Relaxed structures: MnSe

In MnSe, one Se atom in 14 was replaced by Cl, Te or Bi. All runs used one cell of 28 atoms, in which the atoms and the lattice relaxed.

Bi substituting for Se in MnSe (R-3m), 1 in 14, spin-polarized, relaxed in PBEsol (VASP):
{"group": "R3", "cell": {"a": 9.942, "c": 18.423}, "sites": [["Bi", "3a", 0, 0, 0.0361], ["Mn", "3a", 0, 0, 0.2922], ["Mn", "3a", 0, 0, 0.7793], ["Mn", "9b", 0.0469, 0.2338, 0.4498], ["Mn", "9b", 0.0589, 0.2533, 0.9433], ["Mn", "9b", 0.1398, 0.725, 0.7943], ["Mn", "9b", 0.1455, 0.7125, 0.2885], ["Se", "3a", 0, 0, 0.5359], ["Se", "9b", 0.0494, 0.2435, 0.7025], ["Se", "9b", 0.0568, 0.2394, 0.203], ["Se", "9b", 0.1396, 0.7163, 0.0358], ["Se", "9b", 0.1496, 0.722, 0.5349]]}
